Relaxed structures: WO3

In WO3, one W atom in 8 was replaced by Al, Pd or Ir. All runs used one cell of 32 atoms, in which the atoms and the lattice relaxed.

Al substituting for W in WO3 (P4/ncc), 1 in 8, spin-polarized, relaxed in r2SCAN:
{"group": "I4", "cell": {"a": 7.436, "c": 15.763}, "sites": [["Al", "2a", 0, 0, 0.8748], ["O", "2a", 0, 0, 0.2515], ["O", "2a", 0, 0, 0.5054], ["O", "2a", 0, 0, 0.7542], ["O", "2a", 0, 0, 0.9968], ["O", "4b", 0, 0.5, 0.2474], ["O", "4b", 0, 0.5, 0.4988], ["O", "8c", 0.002, 0.2497, 0.8775], ["O", "8c", 0.0023, 0.2485, 0.3758], ["O", "8c", 0.0371, 0.7497, 0.6269], ["O", "8c", 0.0384, 0.7517, 0.1222], ["W", "2a", 0, 0, 0.1414], ["W", "2a", 0, 0, 0.3949], ["W", "2a", 0, 0, 0.6437], ["W", "4b", 0, 0.5, 0.109], ["W", "4b", 0, 0.5, 0.3588]]}

Pd substituting for W in WO3 (P4/ncc), 1 in 8, spin-polarized, relaxed in r2SCAN:
{"group": "I4", "cell": {"a": 7.367, "c": 15.795}, "sites": [["O", "2a", 0, 0, 0.2542], ["O", "2a", 0, 0, 0.5062], ["O", "2a", 0, 0, 0.7544], ["O", "2a", 0, 0, 0.9965], ["O", "4b", 0, 0.5, 0.2458], ["O", "4b", 0, 0.5, 0.499], ["O", "8c", 0.0477, 0.7503, 0.6263], ["O", "8c", 0.0481, 0.7526, 0.123], ["O", "8c", 0.0497, 0.2488, 0.3765], ["O", "8c", 0.0574, 0.2564, 0.8747], ["Pd", "2a", 0, 0, 0.8812], ["W", "2a", 0, 0, 0.1448], ["W", "2a", 0, 0, 0.3954], ["W", "2a", 0, 0, 0.6429], ["W", "4b", 0, 0.5, 0.1089], ["W", "4b", 0, 0.5, 0.3575]]}

Ir substituting for W in WO3 (P4/ncc), 1 in 8, spin-polarized, relaxed in r2SCAN:
{"group": "I4", "cell": {"a": 7.395, "c": 15.751}, "sites": [["Ir", "2a", 0, 0, 0.8669], ["O", "2a", 0, 0, 0.2451], ["O", "2a", 0, 0, 0.4976], ["O", "2a", 0, 0, 0.7534], ["O", "2a", 0, 0, 0.9957], ["O", "4b", 0, 0.5, 0.0028], ["O", "4b", 0, 0.5, 0.2516], ["O", "8c", 0.0438, 0.7505, 0.1238], ["O", "8c", 0.0439, 0.751, 0.6261], ["O", "8c", 0.0443, 0.7508, 0.3739], ["O", "8c", 0.045, 0.7476, 0.8752], ["W", "2a", 0, 0, 0.1079], ["W", "2a", 0, 0, 0.356], ["W", "2a", 0, 0, 0.6076], ["W", "4b", 0, 0.5, 0.1411], ["W", "4b", 0, 0.5, 0.3914]]}

Ir substituting for W in WO3 (P4/ncc), 1 in 8, spin-polarized, relaxed in PBEsol (doubtful):
{"group": "I4", "cell": {"a": 7.483, "c": 15.441}, "sites": [["Ir", "2a", 0, 0, 0.8675], ["O", "2a", 0, 0, 0.2459], ["O", "2a", 0, 0, 0.4989], ["O", "2a", 0, 0, 0.7497], ["O", "2a", 0, 0, 0.9946], ["O", "4b", 0, 0.5, 0.003], ["O", "4b", 0, 0.5, 0.2525], ["O", "8c", 0.0287, 0.7498, 0.8746], ["O", "8c", 0.029, 0.7505, 0.3746], ["O", "8c", 0.0341, 0.7507, 0.1238], ["O", "8c", 0.0343, 0.7499, 0.6263], ["W", "2a", 0, 0, 0.1112], ["W", "2a", 0, 0, 0.3608], ["W", "2a", 0, 0, 0.6136], ["W", "4b", 0, 0.5, 0.1374], ["W", "4b", 0, 0.5, 0.3873]]}
